Relaxed structures: Ga4As3P

In Ga4As3P, every As atom was replaced by N or Sb. Each began in the structure of Ga4As3P, and the atoms and the lattice relaxed within its symmetry.

Ga4As3P (P-43m), relaxed in WC (SIESTA):
{"group": "P-43m", "cell": {"a": 5.651}, "sites": [["As", "3d", 0, 0, 0.5], ["Ga", "4e", 0.2547, 0.2547, 0.7453], ["P", "1b", 0.5, 0.5, 0.5]]}

Ga4Sb3P (P-43m), relaxed in WC (SIESTA):
{"group": "P-43m", "cell": {"a": 5.988}, "sites": [["Ga", "4e", 0.2638, 0.2638, 0.7362], ["P", "1b", 0.5, 0.5, 0.5], ["Sb", "3d", 0, 0, 0.5]]}

Ga4Sb3P (P-43m), held on the lattice of Ga4As3P, relaxed in PBEsol (VASP):
{"group": "P-43m", "cell": {"a": 5.605}, "sites": [["Ga", "4e", 0.2656, 0.2656, 0.7344], ["P", "1b", 0.5, 0.5, 0.5], ["Sb", "3d", 0, 0, 0.5]]}
